Relaxed structures: BaPbZr2O6

Biaxial strain was applied to BaPbZr2O6 in the (001) plane. Positive strain is tensile. The atoms and the rest of the lattice relaxed, so that the only stress is the imposed one.

BaPbZr2O6 (I4mm), -1.6% biaxial strain in the (001) plane, relaxed in PBEsol (VASP):
{"group": "I4mm", "cell": {"a": 5.788, "c": 8.551}, "sites": [["Ba", "2a", 0, 0, 0.0332], ["O", "4b", 0, 0.5, 0.0147], ["O", "8c", 0.243, 0.243, 0.7498], ["Pb", "2a", 0, 0, 0.5673], ["Zr", "4b", 0, 0.5, 0.2805]]}

BaPbZr2O6 (I4mm), -0.8% biaxial strain in the (001) plane, relaxed in PBEsol (VASP):
{"group": "I4mm", "cell": {"a": 5.835, "c": 8.477}, "sites": [["Ba", "2a", 0, 0, 0.0315], ["O", "4b", 0, 0.5, 0.015], ["O", "8c", 0.2426, 0.2426, 0.7513], ["Pb", "2a", 0, 0, 0.5675], ["Zr", "4b", 0, 0.5, 0.2781]]}

BaPbZr2O6 (I4mm), +0.8% biaxial strain in the (001) plane, relaxed in PBEsol (VASP):
{"group": "I4mm", "cell": {"a": 5.929, "c": 8.371}, "sites": [["Ba", "2a", 0, 0, 0.0293], ["O", "4b", 0, 0.5, 0.015], ["O", "8c", 0.2417, 0.2417, 0.7533], ["Pb", "2a", 0, 0, 0.5692], ["Zr", "4b", 0, 0.5, 0.2743]]}

BaPbZr2O6 (I4mm), +1.6% biaxial strain in the (001) plane, relaxed in PBEsol (VASP):
{"group": "I4mm", "cell": {"a": 5.976, "c": 8.33}, "sites": [["Ba", "2a", 0, 0, 0.0289], ["O", "4b", 0, 0.5, 0.0149], ["O", "8c", 0.2413, 0.2413, 0.7538], ["Pb", "2a", 0, 0, 0.5705], ["Zr", "4b", 0, 0.5, 0.2729]]}

BaPbZr2O6 (I4mm), +1.6% biaxial strain in the (001) plane, other dimensions held, relaxed in PBEsol (VASP):
{"group": "I4mm", "cell": {"a": 5.976, "c": 8.417}, "sites": [["Ba", "2a", 0, 0, 0.0302], ["O", "4b", 0, 0.5, 0.0139], ["O", "8c", 0.2414, 0.2414, 0.7529], ["Pb", "2a", 0, 0, 0.5724], ["Zr", "4b", 0, 0.5, 0.2741]]}
